Relaxed structures: Ge3Si

Biaxial strain was applied to Ge3Si in the (10-10) plane. Positive strain is tensile. Indices refer to the conventional cell of the ordered crystal (R3m). On the cubic axes of the simpler crystal in which Si and Ge aren't told apart, (10-10) is of the type {211}. The atoms and the rest of the lattice relaxed, so that the only stress is the imposed one.

Ge3Si (R3m), relaxed in PBE (GPAW):
{"group": "R3m", "cell": {"a": 4.022, "c": 19.698}, "sites": [["Ge", "3a", 0, 0, 0.1267], ["Ge", "3a", 0, 0, 0.6234], ["Ge", "3a", 0, 0, 0], ["Si", "3a", 0, 0, 0.5]]}

Ge3Si (R3m), relaxed in PW91 (VASP):
{"group": "R3m", "cell": {"a": 4.026, "c": 19.723}, "sites": [["Ge", "3a", 0, 0, 0], ["Ge", "3a", 0, 0, 0.3768], ["Ge", "3a", 0, 0, 0.8732], ["Si", "3a", 0, 0, 0.5]]}

Ge3Si (R3m), relaxed in PBEsol (SIESTA):
{"group": "R3m", "cell": {"a": 3.994, "c": 19.554}, "sites": [["Ge", "3a", 0, 0, 0.3767], ["Ge", "3a", 0, 0, 0.8732], ["Ge", "3a", 0, 0, 0.9999], ["Si", "3a", 0, 0, 0.5001]]}

Ge3Si (R3m), -1% biaxial strain in the (10-10) plane, relaxed in PBE (GPAW):
{"group": "Cm", "cell": {"a": 6.998, "b": 3.981, "c": 6.919, "beta": 109.91}, "sites": [["Ge", "2a", 0.0008, 0, 0.0004], ["Ge", "2a", 0.3726, 0.5, 0.6195], ["Ge", "2a", 0.376, 0, 0.1295], ["Si", "2a", 0.0006, 0.5, 0.5005]]}

Ge3Si (R3m), -2% biaxial strain in the (10-10) plane, relaxed in PBE (GPAW):
{"group": "Cm", "cell": {"a": 7.033, "b": 3.941, "c": 6.869, "beta": 110.37}, "sites": [["Ge", "2a", 0.0016, 0, 0.0009], ["Ge", "2a", 0.3718, 0.5, 0.619], ["Ge", "2a", 0.3754, 0, 0.129], ["Si", "2a", 0.0012, 0.5, 0.5011]]}

Ge3Si (R3m), -3% biaxial strain in the (10-10) plane, relaxed in PBE (GPAW):
{"group": "Cm", "cell": {"a": 7.071, "b": 3.901, "c": 6.821, "beta": 110.87}, "sites": [["Ge", "2a", 0.0025, 0, 0.0015], ["Ge", "2a", 0.3709, 0.5, 0.6183], ["Ge", "2a", 0.3748, 0, 0.1284], ["Si", "2a", 0.0018, 0.5, 0.5018]]}

Ge3Si (R3m), -3% biaxial strain in the (10-10) plane, relaxed in PW91 (VASP):
{"group": "Cm", "cell": {"a": 7.08, "b": 3.907, "c": 6.825, "beta": 110.89}, "sites": [["Ge", "2a", 0.0025, 0, 0.0015], ["Ge", "2a", 0.3708, 0.5, 0.6179], ["Ge", "2a", 0.3749, 0, 0.1287], ["Si", "2a", 0.0018, 0.5, 0.5019]]}

Ge3Si (R3m), -3% biaxial strain in the (10-10) plane, relaxed in r2SCAN (GPAW):
{"group": "Cm", "cell": {"a": 6.985, "b": 3.855, "c": 6.732, "beta": 110.88}, "sites": [["Ge", "2a", 0.0025, 0, 0.0015], ["Ge", "2a", 0.3711, 0.5, 0.6189], ["Ge", "2a", 0.3746, 0, 0.1277], ["Si", "2a", 0.0018, 0.5, 0.5019]]}

Ge3Si (R3m), -3% biaxial strain in the (10-10) plane, relaxed in PBEsol (SIESTA):
{"group": "Cm", "cell": {"a": 7.021, "b": 3.874, "c": 6.767, "beta": 110.92}, "sites": [["Ge", "2a", 0.0028, 0, 0.0014], ["Ge", "2a", 0.3704, 0.5, 0.618], ["Ge", "2a", 0.375, 0, 0.1283], ["Si", "2a", 0.0018, 0.5, 0.5023]]}

Ge3Si (R3m), -3% biaxial strain in the (10-10) plane, other dimensions held, relaxed in PBE (GPAW):
{"group": "Cm", "cell": {"a": 6.965, "b": 3.901, "c": 6.783, "beta": 110.01}, "sites": [["Ge", "2a", 0.0021, 0, 0.0008], ["Ge", "2a", 0.3713, 0.5, 0.6189], ["Ge", "2a", 0.3752, 0, 0.1289], ["Si", "2a", 0.0014, 0.5, 0.5014]]}
